Relaxed structures: HfRh2Zn

One point defect at a time was put into HfRh2Zn: Zn vacancy; C interstitial. The perfect cell has 32 atoms. Its lattice was held, and the atoms relaxed.

A neutral Zn vacancy in HfRh2Zn (P4/mmm), 32-atom cell, relaxed in r2SCAN:
{"group": "I4/mmm", "cell": {"a": 8.406, "c": 13.596}, "sites": [["Hf", "8f", 0.25, 0.25, 0.25], ["Hf", "8h", 0.2412, 0.2412, 0.5], ["Rh", "16n", 0, 0.2498, 0.1227], ["Rh", "16n", 0, 0.2501, 0.3725], ["Zn", "2a", 0, 0, 0], ["Zn", "4c", 0, 0.5, 0], ["Zn", "4d", 0, 0.5, 0.25], ["Zn", "4e", 0, 0, 0.2496]]}

A neutral Zn vacancy in HfRh2Zn (P4/mmm), 32-atom cell, relaxed in PBEsol:
{"group": "I4/mmm", "cell": {"a": 8.333, "c": 13.624}, "sites": [["Hf", "8f", 0.25, 0.25, 0.25], ["Hf", "8h", 0.2414, 0.2414, 0.5], ["Rh", "16n", 0, 0.2498, 0.3726], ["Rh", "16n", 0, 0.2499, 0.1227], ["Zn", "2a", 0, 0, 0], ["Zn", "4c", 0, 0.5, 0], ["Zn", "4d", 0, 0.5, 0.25], ["Zn", "4e", 0, 0, 0.2493]]}

A neutral C interstitial in HfRh2Zn (P4/mmm), 32-atom cell, relaxed in r2SCAN:
{"group": "Immm", "cell": {"a": 8.406, "b": 8.406, "c": 13.596}, "sites": [["C", "2b", 0, 0.5, 0.5], ["Hf", "4g", 0, 0.2524, 0], ["Hf", "4h", 0, 0.2433, 0.5], ["Hf", "8l", 0, 0.244, 0.2474], ["Rh", "4i", 0, 0, 0.1218], ["Rh", "4i", 0, 0, 0.373], ["Rh", "4j", 0, 0.5, 0.1258], ["Rh", "4j", 0, 0.5, 0.355], ["Rh", "16o", 0.25, 0.2505, 0.1262], ["Zn", "4e", 0.2467, 0, 0], ["Zn", "4f", 0.2492, 0.5, 0], ["Zn", "8m", 0.2485, 0, 0.2524]]}

A neutral C interstitial in HfRh2Zn (P4/mmm), 32-atom cell, relaxed in PBEsol:
{"group": "Immm", "cell": {"a": 8.333, "b": 8.333, "c": 13.624}, "sites": [["C", "2b", 0, 0.5, 0.5], ["Hf", "4g", 0, 0.2526, 0], ["Hf", "4h", 0, 0.2418, 0.5], ["Hf", "8l", 0, 0.2441, 0.2474], ["Rh", "4i", 0, 0, 0.1218], ["Rh", "4i", 0, 0, 0.3728], ["Rh", "4j", 0, 0.5, 0.1264], ["Rh", "4j", 0, 0.5, 0.3562], ["Rh", "16o", 0.25, 0.2494, 0.3738], ["Zn", "4e", 0.2471, 0, 0], ["Zn", "4f", 0.2488, 0.5, 0], ["Zn", "8m", 0.2484, 0, 0.2519]]}
